Relaxed structures: SrBiFeTiO6

In SrBiFeTiO6, one O atom in 24 (next to 1 Fe and 1 Ti) was replaced by N, F or Se. All runs used one cell of 40 atoms, in which the atoms and the lattice relaxed.

SrBiFeTiO6 (R3), spin-polarized, not the ground state, relaxed in r2SCAN:
{"group": "R3", "cell": {"a": 5.585, "c": 13.736}, "sites": [["Bi", "3a", 0, 0, 0.4753], ["Fe", "3a", 0, 0, 0.7565], ["O", "9b", 0.0201, 0.5569, 0.0225], ["O", "9b", 0.1139, 0.3376, 0.8497], ["Sr", "3a", 0, 0, 0.9997], ["Ti", "3a", 0, 0, 0.249]]}

N substituting for O (next to 1 Fe and 1 Ti) in SrBiFeTiO6 (R3), 1 in 24, spin-polarized, not the ground state, relaxed in r2SCAN:
40
Lattice="0.0076 6.4677 4.5935 -5.5295 -3.2074 4.5468 5.5721 -3.2231 4.5876" pbc="T T T"
Bi -2.758 -1.588 2.603
Bi 2.777 -1.61 2.624
Bi 0.067 3.28 2.639
Fe 0.022 0.025 3.341
O -1.596 -0.617 4.247
O 1.347 -1.054 4.293
O 0.24 1.742 4.296
Sr 0.028 -3.207 4.577
Sr 2.777 1.625 4.6
Ti -2.752 -1.592 5.708
Ti 2.822 -1.6 5.734
Ti -0.031 3.212 5.775
O 1.591 -2.679 6.641
O -3.976 -2.639 6.637
O 4.33 -2.163 6.634
O -1.229 -2.122 6.616
O -3.076 0 6.608
O 1.532 2.682 6.65
O 2.512 -0.029 6.686
O -0.251 4.83 6.66
N -1.294 2.156 6.763
Bi 0.036 0.041 7.19
Fe -2.653 1.668 7.838
Fe 0.032 -3.198 7.908
Fe 2.819 1.639 7.931
O 1.365 -4.29 8.835
O -1.58 -3.829 8.818
O 0.274 -1.496 8.845
O -1.443 0.533 8.838
O -4.234 1.038 8.773
O -2.527 3.345 8.849
O 4.192 0.599 8.895
O 1.201 0.999 8.858
O 3.053 3.348 8.854
Sr 2.802 -1.584 9.116
Sr -5.492 3.233 9.139
Ti 0.042 0.026 10.302
O -1.188 -1.044 11.206
O 1.544 -0.525 11.222
O -0.287 1.612 11.214

N substituting for O (next to 1 Fe and 1 Ti) in SrBiFeTiO6 (R3), 1 in 24, spin-polarized, not the ground state, relaxed in PBEsol:
40
Lattice="0.006 6.4301 4.5487 -5.4966 -3.189 4.5047 5.5545 -3.2154 4.5564" pbc="T T T"
Bi -2.733 -1.603 2.537
Bi 2.765 -1.606 2.558
Bi 0.058 3.251 2.571
Fe 0.028 0.016 3.334
O -1.596 -0.594 4.209
O 1.326 -1.079 4.274
O 0.248 1.72 4.285
Sr 0.028 -3.205 4.537
Sr 2.756 1.611 4.559
Ti -2.724 -1.584 5.642
Ti 2.818 -1.606 5.672
Ti -0.023 3.188 5.709
O -3.073 0.017 6.538
O 1.617 -2.725 6.577
O -3.924 -2.644 6.6
O -1.177 -2.067 6.552
O 4.35 -2.101 6.584
O 2.45 -0.04 6.63
O 1.541 2.695 6.608
O -0.282 4.82 6.584
N -1.291 2.15 6.716
Bi 0.054 0.024 7.086
Fe -2.632 1.64 7.779
Fe 0.049 -3.197 7.86
Fe 2.814 1.622 7.887
O -1.576 -3.779 8.748
O -4.206 1.031 8.713
O 1.356 -4.292 8.778
O 0.316 -1.492 8.766
O -1.438 0.51 8.772
O 4.167 0.566 8.826
O 1.205 1.007 8.807
O -2.5 3.32 8.799
O 3.087 3.324 8.784
Sr 2.807 -1.586 9.038
Sr -5.445 3.206 9.051
Ti 0.047 0.015 10.2
O -1.167 -1.097 11.09
O 1.549 -0.504 11.147
O -0.33 1.597 11.114

F substituting for O (next to 1 Fe and 1 Ti) in SrBiFeTiO6 (R3), 1 in 24, spin-polarized, not the ground state, relaxed in r2SCAN:
40
Lattice="0.0041 6.4508 4.5487 -5.6137 -3.2518 4.5807 5.6204 -3.2509 4.5895" pbc="T T T"
Sr -0.003 0.002 0.009
Bi -0.1 3.066 2.514
Bi 2.851 -1.648 2.627
Bi -2.756 -1.628 2.654
Fe 0.026 -0.048 3.343
O 0.317 1.755 4.23
O 1.374 -1.135 4.282
O -1.683 -0.56 4.264
Ti 0.145 3.309 5.596
Ti -2.79 -1.635 5.73
Ti 2.775 -1.625 5.7
F -1.358 2.161 6.462
O -3.974 -2.774 6.633
O -1.225 -2.119 6.623
O 4.416 -2.088 6.617
O 2.58 -0.017 6.597
O 1.602 -2.62 6.707
O -3.167 -0.094 6.708
O 1.374 2.586 6.747
O -0.426 4.75 6.661
Bi 0.053 -0.11 7.224
Fe 0.026 -3.306 7.91
Fe -2.876 1.554 7.94
Fe 2.826 1.581 7.904
O -1.37 0.587 8.749
O -1.629 -3.89 8.809
O 4.231 0.504 8.779
O -2.461 3.341 8.778
O 1.331 -4.355 8.902
O 0.212 -1.559 8.862
O 1.284 0.838 8.897
O 3.078 3.288 8.872
Sr -2.758 -1.637 9.109
O -4.321 1.009 9.103
Sr 0.051 3.141 9.117
Sr 2.741 -1.635 9.15
Ti 0.01 -0.042 10.322
O -1.352 -0.968 11.157
O -0.287 1.596 11.178
O 1.452 -0.643 11.311

F substituting for O (next to 1 Fe and 1 Ti) in SrBiFeTiO6 (R3), 1 in 24, spin-polarized, not the ground state, relaxed in PBEsol:
40
Lattice="0 6.4112 4.5115 -5.5888 -3.232 4.5484 5.5903 -3.2328 4.5497" pbc="T T T"
Bi -0.084 3.095 2.465
Bi -2.772 -1.62 2.589
Bi 2.819 -1.625 2.569
Fe 0.011 -0.041 3.329
O -1.677 -0.545 4.234
O 0.324 1.734 4.204
O 1.333 -1.131 4.263
Sr 5.58 -3.224 4.549
Ti 0.127 3.291 5.542
Ti 2.767 -1.633 5.643
Ti -2.778 -1.619 5.672
F -1.325 2.12 6.423
O -3.946 -2.775 6.586
O 1.614 -2.681 6.639
O -1.202 -2.081 6.564
O 4.408 -2.067 6.553
O -3.178 -0.074 6.65
O 2.494 -0.044 6.578
O -0.433 4.743 6.598
O 1.391 2.6 6.685
Bi 0.062 -0.105 7.129
Fe 2.802 1.573 7.848
Fe 0.013 -3.288 7.863
Fe -2.86 1.55 7.9
O 4.196 0.485 8.732
O -1.397 0.553 8.707
O -2.439 3.304 8.726
O 1.318 -4.352 8.839
O -1.651 -3.837 8.762
O 0.25 -1.545 8.786
O 3.078 3.272 8.8
O 1.251 0.876 8.858
Sr -2.763 -1.629 9.047
O -4.316 1.021 9.011
Sr 2.737 -1.613 9.057
Sr 0.043 3.123 9.057
Ti 0.006 -0.046 10.224
O -1.306 -1.058 11.068
O -0.35 1.566 11.11
O 1.478 -0.61 11.214

Se substituting for O (next to 1 Fe and 1 Ti) in SrBiFeTiO6 (R3), 1 in 24, spin-polarized, not the ground state, relaxed in r2SCAN:
40
Lattice="-0.0596 6.2243 4.475 -6.5593 -3.7871 5.4983 5.3606 -3.1645 4.4762" pbc="T T T"
Bi 2.329 -1.788 2.687
Bi -3.675 -2.168 3.271
Fe -0.515 -0.286 3.554
O -0.059 1.557 4.236
O 1.18 -0.953 4.41
O -1.929 -1.063 4.467
Sr 2.523 1.367 4.496
Sr -0.805 -3.592 5.309
Ti -0.018 3.119 5.5
Ti 2.214 -1.852 5.855
Ti -3.759 -2.184 6.488
O 1.365 2.348 6.529
O 0.007 4.701 6.529
O 3.926 -2.374 6.596
O 2.619 -0.108 6.594
O 1.017 -2.542 6.938
Se -1.731 2.129 6.949
Bi 4.841 -0.338 6.952
O -2.115 -2.769 7.258
O -3.464 -0.485 7.291
O -4.968 -2.934 7.494
Bi -1.065 -0.568 7.747
Fe 2.146 1.225 8.029
Fe -1.176 -3.809 8.66
O 3.97 0.698 8.711
Fe -3.872 0.894 8.657
O 0.766 0.388 8.941
O 2.416 3.027 8.886
Sr 5.097 3.029 8.973
O 0.533 -4.45 9.502
Sr 1.641 -2.182 9.547
O -0.879 -2.008 9.503
O -2.127 0.266 9.476
O -3.544 2.719 9.476
O -2.538 -4.597 9.63
O -5.207 0.121 9.713
Ti -1.12 -0.632 10.964
O -0.801 1.085 11.73
O 0.497 -1.226 11.768
O -2.376 -1.299 11.972

Se substituting for O (next to 1 Fe and 1 Ti) in SrBiFeTiO6 (R3), 1 in 24, spin-polarized, not the ground state, relaxed in PBEsol:
40
Lattice="-0.0553 6.1919 4.4472 -6.5388 -3.7762 5.4705 5.3335 -3.1448 4.4486" pbc="T T T"
Bi 2.318 -1.779 2.653
Bi -3.67 -2.161 3.232
Fe -0.516 -0.289 3.541
O -0.054 1.543 4.218
O 1.171 -0.942 4.393
O -1.923 -1.056 4.452
Sr 2.498 1.349 4.473
Sr -0.815 -3.581 5.276
Ti -0.026 3.097 5.461
Ti 2.198 -1.843 5.821
Ti -3.749 -2.182 6.445
O 1.357 2.329 6.494
O 0.001 4.677 6.493
O 3.912 -2.363 6.553
O 2.607 -0.099 6.551
O 0.998 -2.534 6.91
Bi 4.832 -0.327 6.891
Se -1.733 2.11 6.907
O -2.098 -2.753 7.21
O -3.442 -0.48 7.239
O -4.95 -2.935 7.466
Bi -1.067 -0.575 7.68
Fe 2.132 1.218 7.988
Fe -1.18 -3.794 8.616
Fe -3.856 0.885 8.606
O 3.95 0.703 8.666
O 2.41 3.007 8.841
O 0.765 0.382 8.899
Sr 5.058 3.011 8.922
O -2.12 0.273 9.426
O -3.52 2.695 9.426
O 0.516 -4.429 9.458
Sr 1.615 -2.179 9.492
O -0.884 -2.007 9.459
O -2.535 -4.579 9.584
O -5.188 0.114 9.652
Ti -1.125 -0.63 10.893
O 0.501 -1.218 11.688
O -0.79 1.086 11.655
O -2.381 -1.287 11.917
